NaLiMg4In2Se8 (Pm)

NaLiMg4In2Se8 was modelled from NaMg2InSe4 (I-42m) by rearranging the Mg and In atoms into a pattern of space group Ama2, then replacing 50% of the Na by Li in an ordered pattern.

How was it computed?
We optimised the atoms and lattice with plane-wave r2SCAN in VASP, keeping the symmetry. We then ran the hybrid HSE06 (VASP) on the result.

Computing times, on virtual CPUs of a shared Intel Xeon server
Method | k-points | One run
r2SCAN (VASP) | 4×4×3 | 4.6 min on 4 CPUs
B3PW91 (VASP) | 2×2×2 | 1.9 min on 16 CPUs
HSE06 (VASP) | 2×2×2 | 2.1 min on 16 CPUs
One run is the wall time to compute the 16-atom cell from scratch, at fixed geometry with those k-points, plus any analysis of its bands, orbitals and charges, which differs between methods.

Optical values are for the mean permittivity over polarisations, from direct transitions, broadened by 0.1 eV or more, and lack excitons, local fields and phonons. They have a k-mesh of their own (6×6×4), which can leave them a few per cent off. For HSE06 they come from the transitions of r2SCAN, all moved by the difference between the direct gaps, which can jump by a few tenths of an eV where that gap changes its k-point or its bands. The onset of absorption is not the band gap. In tests on known crystals, it was typically 23% too low in PBEsol and 8% too low in r2SCAN, but 9% too high with the hybrid HSE06.

Where are the atoms?
The crystal is monoclinic (Pm). Its primitive cell in POSCAR format:
NaLiMg4In2Se8
1.0
-3.0008 3.0008 6.058
2.9924 -2.9924 6.0497
5.9982 5.9982 0
Li Na Mg In Se
1 1 4 2 8
Direct
0.014 0.9888 0
0.4869 0.512 0.5
0.008 0.506 0.2453
0.008 0.506 0.7547
0.487 0.5109 0
0.0103 0.9892 0.5
0.4943 0.9935 0.7542
0.4943 0.9935 0.2458
0.1272 0.627 0
0.6305 0.1112 0.5
0.1205 0.1273 0.2498
0.6354 0.6231 0.7645
0.6294 0.131 0
0.0982 0.6303 0.5
0.6354 0.6231 0.2355
0.1205 0.1273 0.7502

What does the calculation predict?
Method | Band gap (eV) | Formation energy (eV/atom) | Volume per atom (Å³) | Onset of strong absorption (10 per μm), in eV
r2SCAN | 1.52 | −1.220 | 27.20 | 3.13
HSE06 | 2.06 | n/a | n/a | 3.53

In r2SCAN the gap is direct in this ordered cell; the valence edge is mainly Se p; the conduction edge is mainly In s, Se s and Se p. Local-orbital LDA in the program GPAW disagrees on the band gap, giving 0.81 eV. PBEsol in the program VASP disagrees on the band gap, giving 1.00 eV. mBEEF in the program VASP has no result, as its relaxation didn't settle in 14 steps.

What is known of its stability?
At 0 K, the machine-learned potential PET-OMAD-S finds no imaginary vibration at the zone centre. Its r2SCAN energy of mixing from NaMg2InSe4 and LiMg2InSe4 in the Ama2 structure is +4 meV/atom.